Relaxed structures: As4Se3

Hydrostatic pressure was applied to As4Se3. The atoms and the lattice relaxed at each pressure.

As4Se3 (R-3m), relaxed in LDA (Quantum ESPRESSO) (doubtful: it relaxed to a cell whose proportions differ from the given one's by over 8%):
{"group": "R-3m", "cell": {"a": 3.763, "c": 36.314}, "sites": [["As", "6c", 0, 0, 0.1487], ["As", "6c", 0, 0, 0.2863], ["Se", "3a", 0, 0, 0], ["Se", "6c", 0, 0, 0.4203]]}

As4Se3 (R-3m), relaxed in vdW-DF3-opt1 (Quantum ESPRESSO):
{"group": "R-3m", "cell": {"a": 3.804, "c": 37.49}, "sites": [["As", "6c", 0, 0, 0.1491], ["As", "6c", 0, 0, 0.2869], ["Se", "3a", 0, 0, 0], ["Se", "6c", 0, 0, 0.4188]]}

As4Se3 (R-3m), relaxed in HSE06+D3(BJ) (VASP):
{"group": "R-3m", "cell": {"a": 3.714, "c": 37.065}, "sites": [["As", "6c", 0, 0, 0.1492], ["As", "6c", 0, 0, 0.2872], ["Se", "3a", 0, 0, 0], ["Se", "6c", 0, 0, 0.4183]]}

As4Se3 (R-3m), relaxed in sX-LDA (VASP):
{"group": "R-3m", "cell": {"a": 3.703, "c": 37.6}, "sites": [["As", "6c", 0, 0, 0.1497], ["As", "6c", 0, 0, 0.2879], ["Se", "3a", 0, 0, 0], ["Se", "6c", 0, 0, 0.4167]]}

As4Se3 (R-3m), relaxed in vdW-DF-cx (SIESTA):
{"group": "R-3m", "cell": {"a": 3.846, "c": 38.071}, "sites": [["As", "6c", 0, 0, 0.1493], ["As", "6c", 0, 0, 0.287], ["Se", "3a", 0, 0, 0], ["Se", "6c", 0, 0, 0.4185]]}

As4Se3 (R-3m), at 1.5 GPa, relaxed in r2SCAN+D3(BJ) (VASP):
{"group": "R-3m", "cell": {"a": 3.742, "c": 37.876}, "sites": [["As", "6c", 0, 0, 0.1495], ["As", "6c", 0, 0, 0.2877], ["Se", "3a", 0, 0, 0], ["Se", "6c", 0, 0, 0.4173]]}

As4Se3 (R-3m), at 1.5 GPa, relaxed in rev-vdW-DF2 (VASP):
{"group": "R-3m", "cell": {"a": 3.799, "c": 37.031}, "sites": [["As", "6c", 0, 0, 0.1489], ["As", "6c", 0, 0, 0.2864], ["Se", "3a", 0, 0, 0], ["Se", "6c", 0, 0, 0.4199]]}

As4Se3 (R-3m), at 1.5 GPa, relaxed in LDA (Quantum ESPRESSO):
{"group": "R-3m", "cell": {"a": 3.744, "c": 35.829}, "sites": [["As", "6c", 0, 0, 0.1485], ["As", "6c", 0, 0, 0.2859], ["Se", "3a", 0, 0, 0], ["Se", "6c", 0, 0, 0.4212]]}

As4Se3 (R-3m), at 1.5 GPa, relaxed in vdW-DF3-opt1 (Quantum ESPRESSO):
{"group": "R-3m", "cell": {"a": 3.786, "c": 36.777}, "sites": [["As", "6c", 0, 0, 0.1488], ["As", "6c", 0, 0, 0.2864], ["Se", "3a", 0, 0, 0], ["Se", "6c", 0, 0, 0.4201]]}

As4Se3 (R-3m), at 1.5 GPa, relaxed in HSE06+D3(BJ) (VASP):
{"group": "R-3m", "cell": {"a": 3.699, "c": 36.376}, "sites": [["As", "6c", 0, 0, 0.1489], ["As", "6c", 0, 0, 0.2866], ["Se", "3a", 0, 0, 0], ["Se", "6c", 0, 0, 0.4196]]}

As4Se3 (R-3m), at 1.5 GPa, relaxed in sX-LDA (VASP):
{"group": "R-3m", "cell": {"a": 3.693, "c": 36.676}, "sites": [["As", "6c", 0, 0, 0.1494], ["As", "6c", 0, 0, 0.287], ["Se", "3a", 0, 0, 0], ["Se", "6c", 0, 0, 0.4185]]}

As4Se3 (R-3m), at 1.5 GPa, relaxed in vdW-DF-cx (SIESTA):
{"group": "R-3m", "cell": {"a": 3.829, "c": 37.296}, "sites": [["As", "6c", 0, 0, 0.1489], ["As", "6c", 0, 0, 0.2864], ["Se", "3a", 0, 0, 0], ["Se", "6c", 0, 0, 0.4199]]}

As4Se3 (R-3m), at 3 GPa, relaxed in r2SCAN+D3(BJ) (VASP):
{"group": "R-3m", "cell": {"a": 3.731, "c": 36.998}, "sites": [["As", "6c", 0, 0, 0.1492], ["As", "6c", 0, 0, 0.2869], ["Se", "3a", 0, 0, 0], ["Se", "6c", 0, 0, 0.4189]]}

As4Se3 (R-3m), at 3 GPa, relaxed in rev-vdW-DF2 (VASP):
{"group": "R-3m", "cell": {"a": 3.78, "c": 36.492}, "sites": [["As", "6c", 0, 0, 0.1486], ["As", "6c", 0, 0, 0.286], ["Se", "3a", 0, 0, 0], ["Se", "6c", 0, 0, 0.4208]]}

As4Se3 (R-3m), at 3 GPa, relaxed in LDA (Quantum ESPRESSO):
{"group": "R-3m", "cell": {"a": 3.726, "c": 35.442}, "sites": [["As", "6c", 0, 0, 0.1483], ["As", "6c", 0, 0, 0.2856], ["Se", "3a", 0, 0, 0], ["Se", "6c", 0, 0, 0.422]]}

As4Se3 (R-3m), at 3 GPa, relaxed in vdW-DF3-opt1 (Quantum ESPRESSO):
{"group": "R-3m", "cell": {"a": 3.768, "c": 36.27}, "sites": [["As", "6c", 0, 0, 0.1485], ["As", "6c", 0, 0, 0.286], ["Se", "3a", 0, 0, 0], ["Se", "6c", 0, 0, 0.421]]}

As4Se3 (R-3m), at 3 GPa, relaxed in HSE06+D3(BJ) (VASP):
{"group": "R-3m", "cell": {"a": 3.685, "c": 35.82}, "sites": [["As", "6c", 0, 0, 0.1487], ["As", "6c", 0, 0, 0.2862], ["Se", "3a", 0, 0, 0], ["Se", "6c", 0, 0, 0.4206]]}

As4Se3 (R-3m), at 3 GPa, relaxed in sX-LDA (VASP):
{"group": "R-3m", "cell": {"a": 3.68, "c": 36.04}, "sites": [["As", "6c", 0, 0, 0.1491], ["As", "6c", 0, 0, 0.2865], ["Se", "3a", 0, 0, 0], ["Se", "6c", 0, 0, 0.4196]]}

As4Se3 (R-3m), at 3 GPa, relaxed in vdW-DF-cx (SIESTA):
{"group": "R-3m", "cell": {"a": 3.81, "c": 36.769}, "sites": [["As", "6c", 0, 0, 0.1487], ["As", "6c", 0, 0, 0.286], ["Se", "3a", 0, 0, 0], ["Se", "6c", 0, 0, 0.4208]]}

As4Se3 (R-3m), at 4.5 GPa, relaxed in r2SCAN+D3(BJ) (VASP):
{"group": "R-3m", "cell": {"a": 3.719, "c": 36.339}, "sites": [["As", "6c", 0, 0, 0.1489], ["As", "6c", 0, 0, 0.2864], ["Se", "3a", 0, 0, 0], ["Se", "6c", 0, 0, 0.4201]]}

As4Se3 (R-3m), at 4.5 GPa, relaxed in rev-vdW-DF2 (VASP):
{"group": "R-3m", "cell": {"a": 3.761, "c": 36.076}, "sites": [["As", "6c", 0, 0, 0.1484], ["As", "6c", 0, 0, 0.2858], ["Se", "3a", 0, 0, 0], ["Se", "6c", 0, 0, 0.4216]]}

As4Se3 (R-3m), at 4.5 GPa, relaxed in LDA (Quantum ESPRESSO):
{"group": "R-3m", "cell": {"a": 3.709, "c": 35.119}, "sites": [["As", "6c", 0, 0, 0.1481], ["As", "6c", 0, 0, 0.2855], ["Se", "3a", 0, 0, 0], ["Se", "6c", 0, 0, 0.4226]]}

As4Se3 (R-3m), at 4.5 GPa, relaxed in vdW-DF3-opt1 (Quantum ESPRESSO):
{"group": "R-3m", "cell": {"a": 3.75, "c": 35.875}, "sites": [["As", "6c", 0, 0, 0.1484], ["As", "6c", 0, 0, 0.2857], ["Se", "3a", 0, 0, 0], ["Se", "6c", 0, 0, 0.4217]]}

As4Se3 (R-3m), at 4.5 GPa, relaxed in HSE06+D3(BJ) (VASP):
{"group": "R-3m", "cell": {"a": 3.673, "c": 35.452}, "sites": [["As", "6c", 0, 0, 0.1485], ["As", "6c", 0, 0, 0.2859], ["Se", "3a", 0, 0, 0], ["Se", "6c", 0, 0, 0.4211]]}

As4Se3 (R-3m), at 4.5 GPa, relaxed in sX-LDA (VASP):
{"group": "R-3m", "cell": {"a": 3.668, "c": 35.583}, "sites": [["As", "6c", 0, 0, 0.1489], ["As", "6c", 0, 0, 0.2862], ["Se", "3a", 0, 0, 0], ["Se", "6c", 0, 0, 0.4204]]}

As4Se3 (R-3m), at 4.5 GPa, relaxed in vdW-DF-cx (SIESTA):
{"group": "R-3m", "cell": {"a": 3.792, "c": 36.367}, "sites": [["As", "6c", 0, 0, 0.1485], ["As", "6c", 0, 0, 0.2858], ["Se", "3a", 0, 0, 0], ["Se", "6c", 0, 0, 0.4215]]}
